Crystal record: SrCa5O6 (C2/m)

The starting structure is a calculated one from the Alexandria database (agm006135394).

How was it computed?
The geometry is from HSE06 (our DFT code, 420 eV cutoff) under symmetry constraints. Single-point runs followed with G0W0@r2SCAN (VASP). Values from r2SCAN (our DFT code) and the machine-learned potential MACE-MPA-0 follow a separate relaxation.

Computing times, on virtual CPUs of a shared AMD EPYC server
Method | k-points | One run
HSE06 (our DFT code) | 6×6×5 | 2.8 min on 4 CPUs
r2SCAN (our DFT code) | 6×6×5 | 2 min on 1 CPU
r2SCAN+D3(BJ)-ATM (our DFT code) | 6×6×5 | 54 s on 1 CPU
G0W0@r2SCAN (VASP) | 4×4×3 | not given
MACE-MPA-0 | n/a | under 1 s on 1 CPU
One run is the wall time to compute the 12-atom cell from scratch, at fixed geometry with those k-points, plus any analysis of its bands, orbitals and charges, which differs between methods.

The G0W0@r2SCAN gap is rough, as its basis and k-mesh aren't fully converged.

What does the calculation predict?
Property | Method and value
Band gap (eV) | HSE06 gives 5.19, G0W0@r2SCAN gives 5.79, r2SCAN gives 4.10
Formation energy (eV/atom) | HSE06 gives −2.942, r2SCAN gives −3.161, MACE-MPA-0 gives −3.037
Volume per atom (Å³) | HSE06 gives 14.36, r2SCAN gives 14.35, MACE-MPA-0 gives 14.69
Bulk modulus (GPa) | MACE-MPA-0 gives 104
Harmonic-mean hole mass (m_e) | r2SCAN gives 0.89
Shear modulus (GPa) | MACE-MPA-0 gives 73

In HSE06 the gap is indirect.

What is known of its stability?
At 0 K, PBEsol in our DFT code finds no imaginary vibration at the zone centre.

Where are the atoms?
{"space_group": "C2/m (No. 12)", "abc_angstrom": [5.956, 10.318, 5.951], "angles": [90, 109.48, 90], "sites": [["O", "4i", 0.7421, 0, 0.2564], ["O", "8j", 0.2564, 0.1717, 0.2536], ["Ca", "2d", 0, 0.5, 0.5], ["Ca", "4g", 0, 0.3334, 0], ["Ca", "4h", 0, 0.1684, 0.5], ["Sr", "2a", 0, 0, 0]]}

Sr has 6 O at 2.49 to 2.50 Å; Ca has 6 O at 2.36 to 2.45 Å.